Crystal record: Be3Se2S (C2/m)

Be3Se2S was derived from BeSe (C2/m) by replacing 33.3% of the Se by S in an ordered pattern.

The geometry is from HSE06+D3 (VASP, 370 eV cutoff) under symmetry constraints. Values from r2SCAN+D3(BJ) (VASP) and the machine-learned potential PET-OMat-S+D3(BJ) follow a separate relaxation.

Computing times, on virtual CPUs of a shared Intel Xeon server
Method | k-points | One run
HSE06+D3 (VASP) | 2×2×2 | 2.8 min on 1 CPU
r2SCAN+D3(BJ) (VASP) | 5×5×4 | 3.8 min on 1 CPU
sX-LDA (VASP) | 3×3×3 | 7.7 min on 4 CPUs
PET-OMat-S+D3(BJ) | n/a | under 1 s on 1 CPU
One run is the wall time to compute the 12-atom cell from scratch, at fixed geometry with those k-points, plus any analysis of its bands, orbitals and charges, which differs between methods. Semilocal runs correct the energies, forces and stresses of HSE06+D3 (VASP) and sX-LDA (VASP) for a coarse k-mesh, and a single run's time leaves them out.

The formation energy's elemental references include the S8 molecule. HSE06+D3 (VASP): In tests on layered crystals, this functional mostly had a layer's own lattice within 1%, but put the layers 2 to 3% too far apart. The HSE06+D3 k-mesh is coarse, which can put its gap about 0.1 eV off.

Property | Method and value
Band gap (eV) | HSE06+D3 gives 4.05, r2SCAN+D3(BJ) gives 3.67
Formation energy (eV/atom) | r2SCAN+D3(BJ) gives −0.919, PET-OMat-S+D3(BJ) gives −0.798
Volume per atom (Å³) | HSE06+D3 gives 17.57, r2SCAN+D3(BJ) gives 17.43, PET-OMat-S+D3(BJ) gives 16.89
Bulk modulus (GPa) | HSE06+D3 gives 33, r2SCAN+D3(BJ) gives 39, PET-OMat-S+D3(BJ) gives 38
Harmonic-mean hole mass (m_e) | r2SCAN+D3(BJ) gives 0.63
Shear modulus (GPa) | HSE06+D3 gives 19, r2SCAN+D3(BJ) gives 22, PET-OMat-S+D3(BJ) gives 25

In HSE06+D3 the gap is indirect; the valence edge is mainly Se p and S p.

At 0 K, rev-vdW-DF2 in the program VASP finds no imaginary vibration at the zone centre.

data_Be3Se2S
_symmetry_space_group_name_H-M 'C2/m'
_symmetry_Int_Tables_number 12
_cell_length_a 6.163
_cell_length_b 10.674
_cell_length_c 6.41
_cell_angle_alpha 90
_cell_angle_beta 90.68
_cell_angle_gamma 90
loop_
_atom_site_label
_atom_site_fract_x
_atom_site_fract_y
_atom_site_fract_z
Be1 0.157 0 0.3759
Be2 0.1693 0.3375 0.3782
S1 0.1696 0 0.712
Se1 0.3307 0.1669 0.2616